Computed properties of Nb3TiRh2 (P4mm)

Nb3TiRh2 was built from Hf3ZrRh2 (P4mm) by replacing Zr by Ti, then replacing Hf by Nb.

Method
The geometry is from r2SCAN (our DFT code, 500 eV cutoff) under symmetry constraints. Values from PBEsol (our DFT code), the machine-learned potential PET-OMat-S and LDA (VASP) follow a separate relaxation.

Computing times, on virtual CPUs of a shared AMD EPYC server
Method | k-points | One run
r2SCAN (our DFT code) | 11×11×4 | 50 s on 1 CPU
PBEsol (our DFT code) | 11×11×4 | 32 s on 1 CPU
LDA (VASP) | 11×11×4 | not given
r2SCAN+SOC (our DFT code) | 11×11×4 | 1.9 min on 2 CPUs
MS-B86bl (VASP) | 11×11×4 | not given
PET-OMat-S | n/a | under 1 s on 1 CPU
One run is the wall time to compute the 6-atom cell from scratch, at fixed geometry with those k-points, plus any analysis of its bands, orbitals and charges, which differs between methods.

The cell's proportions changed by 24% as it relaxed. The density of states is a broadened average over interpolated bands, and can be 20% or more from the value at the Fermi level itself.

Structure
data_Nb3TiRh2
_symmetry_space_group_name_H-M 'P4mm'
_symmetry_Int_Tables_number 99
_cell_length_a 2.906
_cell_length_b 2.906
_cell_length_c 11.636
_cell_angle_alpha 90
_cell_angle_beta 90
_cell_angle_gamma 90
loop_
_atom_site_label
_atom_site_fract_x
_atom_site_fract_y
_atom_site_fract_z
Ti1 0.5 0.5 0.8087
Rh1 0 0 0.6757
Rh2 0.5 0.5 0.1419
Nb1 0 0 0.9832
Nb2 0 0 0.3059
Nb3 0.5 0.5 0.5045

Properties
Property | r2SCAN | PBEsol | PET-OMat-S | LDA
Formation energy (eV/atom) | −0.346 | −0.306 | −0.305 | −0.304
Volume per atom (Å³) | 16.37 | 16.01 | 16.69 | 15.67
Bulk modulus (GPa) | n/a | 207 | n/a | n/a
Density of states at E_F (states/eV per atom) | 0.90 | 0.96 | n/a | 0.94
Shear modulus (GPa) | n/a | 39 | n/a | n/a
Debye temperature from elasticity (K) | n/a | 276 | n/a | n/a

It has no band gap in r2SCAN, and the states at the Fermi level are mainly Nb d and Rh d.

Stability
At 0 K, r2SCAN finds no imaginary vibration at the zone centre, though PET-OMat-S finds almost no stiffness against one strain.